Relaxed structures: SrCaS2

In SrCaS2, every Sr atom was replaced by Mg or Ba. Each began in the structure of SrCaS2, and the atoms and the lattice relaxed within its symmetry.

SrCaS2 (R-3m), relaxed in r2SCAN (our DFT code):
{"group": "R-3m", "cell": {"a": 4.15, "c": 20.351}, "sites": [["Ca", "3b", 0, 0, 0.5], ["S", "6c", 0, 0, 0.2456], ["Sr", "3a", 0, 0, 0]]}

SrCaS2 (R-3m), relaxed in PBEsol (our DFT code):
{"group": "R-3m", "cell": {"a": 4.102, "c": 20.111}, "sites": [["Ca", "3b", 0, 0, 0.5], ["S", "6c", 0, 0, 0.2455], ["Sr", "3a", 0, 0, 0]]}

SrCaS2 (R-3m), relaxed in PBEsol+D3(BJ) (VASP):
{"group": "R-3m", "cell": {"a": 4.053, "c": 19.881}, "sites": [["Ca", "3b", 0, 0, 0.5], ["S", "6c", 0, 0, 0.2453], ["Sr", "3a", 0, 0, 0]]}

SrCaS2 (R-3m), relaxed in r2SCAN+SOC (our DFT code):
{"group": "R-3m", "cell": {"a": 4.15, "c": 20.351}, "sites": [["Ca", "3b", 0, 0, 0.5], ["S", "6c", 0, 0, 0.2456], ["Sr", "3a", 0, 0, 0]]}

SrCaS2 (R-3m), relaxed in vdW-DF-cx (SIESTA):
{"group": "R-3m", "cell": {"a": 4.127, "c": 20.232}, "sites": [["Ca", "3b", 0, 0, 0.5], ["S", "6c", 0, 0, 0.2455], ["Sr", "3a", 0, 0, 0]]}

MgCaS2 (R-3m), relaxed in r2SCAN (our DFT code):
{"group": "R-3m", "cell": {"a": 3.855, "c": 18.881}, "sites": [["Ca", "3b", 0, 0, 0.5], ["Mg", "3a", 0, 0, 0], ["S", "6c", 0, 0, 0.2569]]}

MgCaS2 (R-3m), relaxed in PBEsol+D3(BJ) (VASP):
{"group": "R-3m", "cell": {"a": 3.778, "c": 18.467}, "sites": [["Ca", "3b", 0, 0, 0.5], ["Mg", "3a", 0, 0, 0], ["S", "6c", 0, 0, 0.2569]]}

MgCaS2 (R-3m), relaxed in r2SCAN+SOC (our DFT code):
{"group": "R-3m", "cell": {"a": 3.855, "c": 18.88}, "sites": [["Ca", "3b", 0, 0, 0.5], ["Mg", "3a", 0, 0, 0], ["S", "6c", 0, 0, 0.2569]]}

MgCaS2 (R-3m), relaxed in vdW-DF-cx (SIESTA):
{"group": "R-3m", "cell": {"a": 3.859, "c": 18.808}, "sites": [["Ca", "3b", 0, 0, 0.5], ["Mg", "3a", 0, 0, 0], ["S", "6c", 0, 0, 0.2562]]}

BaCaS2 (R-3m), relaxed in r2SCAN (our DFT code):
{"group": "R-3m", "cell": {"a": 4.275, "c": 21.127}, "sites": [["Ba", "3a", 0, 0, 0], ["Ca", "3b", 0, 0, 0.5], ["S", "6c", 0, 0, 0.2409]]}

BaCaS2 (R-3m), relaxed in PBEsol+D3(BJ) (VASP):
{"group": "R-3m", "cell": {"a": 4.164, "c": 20.62}, "sites": [["Ba", "3a", 0, 0, 0], ["Ca", "3b", 0, 0, 0.5], ["S", "6c", 0, 0, 0.2407]]}

BaCaS2 (R-3m), relaxed in r2SCAN+SOC (our DFT code):
{"group": "R-3m", "cell": {"a": 4.274, "c": 21.127}, "sites": [["Ba", "3a", 0, 0, 0], ["Ca", "3b", 0, 0, 0.5], ["S", "6c", 0, 0, 0.2409]]}

BaCaS2 (R-3m), relaxed in vdW-DF-cx (SIESTA):
{"group": "R-3m", "cell": {"a": 4.249, "c": 20.965}, "sites": [["Ba", "3a", 0, 0, 0], ["Ca", "3b", 0, 0, 0.5], ["S", "6c", 0, 0, 0.2408]]}

BaCaS2 (R-3m), held on the lattice of SrCaS2, relaxed in r2SCAN (our DFT code):
{"group": "R-3m", "cell": {"a": 4.15, "c": 20.353}, "sites": [["Ba", "3a", 0, 0, 0], ["Ca", "3b", 0, 0, 0.5], ["S", "6c", 0, 0, 0.2401]]}

BaCaS2 (R-3m), held on the lattice of SrCaS2, relaxed in PBEsol (our DFT code):
{"group": "R-3m", "cell": {"a": 4.102, "c": 20.111}, "sites": [["Ba", "3a", 0, 0, 0], ["Ca", "3b", 0, 0, 0.5], ["S", "6c", 0, 0, 0.2402]]}

BaCaS2 (R-3m), held on the lattice of SrCaS2, relaxed in PBEsol+D3(BJ) (VASP):
{"group": "R-3m", "cell": {"a": 4.053, "c": 19.882}, "sites": [["Ba", "3a", 0, 0, 0], ["Ca", "3b", 0, 0, 0.5], ["S", "6c", 0, 0, 0.2399]]}

BaCaS2 (R-3m), held on the lattice of SrCaS2, relaxed in r2SCAN+SOC (our DFT code):
{"group": "R-3m", "cell": {"a": 4.15, "c": 20.351}, "sites": [["Ba", "3a", 0, 0, 0], ["Ca", "3b", 0, 0, 0.5], ["S", "6c", 0, 0, 0.2401]]}

BaCaS2 (R-3m), held on the lattice of SrCaS2, relaxed in vdW-DF-cx (SIESTA):
{"group": "R-3m", "cell": {"a": 4.127, "c": 20.232}, "sites": [["Ba", "3a", 0, 0, 0], ["Ca", "3b", 0, 0, 0.5], ["S", "6c", 0, 0, 0.24]]}
